Relaxed structures: MgCdPb2P4

In MgCdPb2P4, every P atom was replaced by N, As or Sb. Each began in the structure of MgCdPb2P4, and the atoms and the lattice relaxed within its symmetry.

MgCdPb2P4 (I-4), relaxed in HSE06 (our DFT code):
{"group": "I-4", "cell": {"a": 5.986, "c": 11.872}, "sites": [["Cd", "2a", 0, 0, 0], ["Mg", "2c", 0, 0.5, 0.25], ["P", "8g", 0.2446, 0.7473, 0.1262], ["Pb", "2b", 0, 0, 0.5], ["Pb", "2d", 0, 0.5, 0.75]]}

MgCdPb2P4 (I-4), relaxed in LDA (CP2K):
{"group": "I-4", "cell": {"a": 5.9, "c": 11.669}, "sites": [["Cd", "2a", 0, 0, 0], ["Mg", "2c", 0, 0.5, 0.25], ["P", "8g", 0.2457, 0.7492, 0.1254], ["Pb", "2b", 0, 0, 0.5], ["Pb", "2d", 0, 0.5, 0.75]]}

MgCdPb2N4 (I-4), relaxed in PBEsol (our DFT code):
{"group": "I-4", "cell": {"a": 5.038, "c": 10.043}, "sites": [["Cd", "2a", 0, 0, 0], ["Mg", "2c", 0, 0.5, 0.25], ["N", "8g", 0.2371, 0.2532, 0.3692], ["Pb", "2b", 0, 0, 0.5], ["Pb", "2d", 0, 0.5, 0.75]]}

MgCdPb2N4 (I-4), relaxed in HSE06 (our DFT code):
{"group": "I-4", "cell": {"a": 5.034, "c": 10.0}, "sites": [["Cd", "2a", 0, 0, 0], ["Mg", "2c", 0, 0.5, 0.25], ["N", "8g", 0.2362, 0.2482, 0.3688], ["Pb", "2b", 0, 0, 0.5], ["Pb", "2d", 0, 0.5, 0.75]]}

MgCdPb2N4 (I-4), relaxed in LDA (CP2K):
{"group": "I-4", "cell": {"a": 4.984, "c": 9.83}, "sites": [["Cd", "2a", 0, 0, 0], ["Mg", "2c", 0, 0.5, 0.25], ["N", "8g", 0.2373, 0.245, 0.3693], ["Pb", "2b", 0, 0, 0.5], ["Pb", "2d", 0, 0.5, 0.75]]}

MgCdPb2As4 (I-4), relaxed in PBEsol (our DFT code):
{"group": "I-4", "cell": {"a": 6.159, "c": 12.324}, "sites": [["As", "8g", 0.2378, 0.7487, 0.1256], ["Cd", "2a", 0, 0, 0], ["Mg", "2c", 0, 0.5, 0.25], ["Pb", "2b", 0, 0, 0.5], ["Pb", "2d", 0, 0.5, 0.75]]}

MgCdPb2As4 (I-4), relaxed in HSE06 (our DFT code):
{"group": "I-4", "cell": {"a": 6.192, "c": 12.323}, "sites": [["As", "8g", 0.2419, 0.7474, 0.1262], ["Cd", "2a", 0, 0, 0], ["Mg", "2c", 0, 0.5, 0.25], ["Pb", "2b", 0, 0, 0.5], ["Pb", "2d", 0, 0.5, 0.75]]}

MgCdPb2As4 (I-4), relaxed in LDA (CP2K):
{"group": "I-4", "cell": {"a": 6.093, "c": 12.093}, "sites": [["As", "8g", 0.2427, 0.7488, 0.1256], ["Cd", "2a", 0, 0, 0], ["Mg", "2c", 0, 0.5, 0.25], ["Pb", "2b", 0, 0, 0.5], ["Pb", "2d", 0, 0.5, 0.75]]}

MgCdPb2Sb4 (I-4), relaxed in PBEsol (our DFT code):
{"group": "I-4", "cell": {"a": 6.587, "c": 13.219}, "sites": [["Cd", "2a", 0, 0, 0], ["Mg", "2c", 0, 0.5, 0.25], ["Pb", "2b", 0, 0, 0.5], ["Pb", "2d", 0, 0.5, 0.75], ["Sb", "8g", 0.2364, 0.7508, 0.1247]]}

MgCdPb2Sb4 (I-4), relaxed in HSE06 (our DFT code):
{"group": "I-4", "cell": {"a": 6.629, "c": 13.234}, "sites": [["Cd", "2a", 0, 0, 0], ["Mg", "2c", 0, 0.5, 0.25], ["Pb", "2b", 0, 0, 0.5], ["Pb", "2d", 0, 0.5, 0.75], ["Sb", "8g", 0.2402, 0.7495, 0.1252]]}

MgCdPb2Sb4 (I-4), relaxed in LDA (CP2K):
{"group": "I-4", "cell": {"a": 6.51, "c": 12.979}, "sites": [["Cd", "2a", 0, 0, 0], ["Mg", "2c", 0, 0.5, 0.25], ["Pb", "2b", 0, 0, 0.5], ["Pb", "2d", 0, 0.5, 0.75], ["Sb", "8g", 0.2412, 0.7508, 0.1247]]}

MgCdPb2As4 (I-4), held on the lattice of MgCdPb2P4, relaxed in r2SCAN (our DFT code):
{"group": "I-4", "cell": {"a": 5.992, "c": 11.926}, "sites": [["As", "8g", 0.2366, 0.7462, 0.1266], ["Cd", "2a", 0, 0, 0], ["Mg", "2c", 0, 0.5, 0.25], ["Pb", "2b", 0, 0, 0.5], ["Pb", "2d", 0, 0.5, 0.75]]}

MgCdPb2As4 (I-4), held on the lattice of MgCdPb2P4, relaxed in PBEsol (our DFT code):
{"group": "I-4", "cell": {"a": 5.958, "c": 11.88}, "sites": [["As", "8g", 0.235, 0.7472, 0.1262], ["Cd", "2a", 0, 0, 0], ["Mg", "2c", 0, 0.5, 0.25], ["Pb", "2b", 0, 0, 0.5], ["Pb", "2d", 0, 0.5, 0.75]]}

MgCdPb2As4 (I-4), held on the lattice of MgCdPb2P4, relaxed in HSE06 (our DFT code):
{"group": "I-4", "cell": {"a": 5.985, "c": 11.873}, "sites": [["As", "8g", 0.2387, 0.7462, 0.1267], ["Cd", "2a", 0, 0, 0], ["Mg", "2c", 0, 0.5, 0.25], ["Pb", "2b", 0, 0, 0.5], ["Pb", "2d", 0, 0.5, 0.75]]}

MgCdPb2As4 (I-4), held on the lattice of MgCdPb2P4, relaxed in LDA (CP2K):
{"group": "I-4", "cell": {"a": 5.899, "c": 11.669}, "sites": [["As", "8g", 0.2404, 0.7472, 0.1263], ["Cd", "2a", 0, 0, 0], ["Mg", "2c", 0, 0.5, 0.25], ["Pb", "2b", 0, 0, 0.5], ["Pb", "2d", 0, 0.5, 0.75]]}
